Relaxed structures: ZrNbN2

A uniaxial stress strained ZrNbN2 along [110]. Positive strain is tensile. Indices refer to the conventional cell of the ordered crystal (P4/mmm). On the cubic axes of the simpler crystal in which Zr and Nb aren't told apart, [110] is of the type <100>. The atoms and the rest of the lattice relaxed, so that the only stress is the imposed one.

ZrNbN2 (P4/mmm), -1% uniaxial strain along [110], relaxed in PBE:
{"group": "Cmmm", "cell": {"a": 4.462, "b": 4.514, "c": 4.518}, "sites": [["N", "2a", 0, 0, 0], ["N", "2c", 0, 0.5, 0.5], ["Nb", "2d", 0, 0, 0.5], ["Zr", "2b", 0, 0.5, 0]]}

ZrNbN2 (P4/mmm), -2% uniaxial strain along [110], relaxed in PBE:
{"group": "Cmmm", "cell": {"a": 4.417, "b": 4.521, "c": 4.527}, "sites": [["N", "2a", 0, 0, 0], ["N", "2c", 0, 0.5, 0.5], ["Nb", "2d", 0, 0, 0.5], ["Zr", "2b", 0, 0.5, 0]]}

ZrNbN2 (P4/mmm), -3% uniaxial strain along [110], relaxed in PBE:
{"group": "Cmmm", "cell": {"a": 4.372, "b": 4.529, "c": 4.538}, "sites": [["N", "2a", 0, 0, 0], ["N", "2c", 0, 0.5, 0.5], ["Nb", "2d", 0, 0, 0.5], ["Zr", "2b", 0, 0.5, 0]]}

ZrNbN2 (P4/mmm), -3% uniaxial strain along [110], other dimensions held, relaxed in PBE:
{"group": "Cmmm", "cell": {"a": 4.372, "b": 4.507, "c": 4.509}, "sites": [["N", "2a", 0, 0, 0], ["N", "2c", 0, 0.5, 0.5], ["Nb", "2d", 0, 0, 0.5], ["Zr", "2b", 0, 0.5, 0]]}
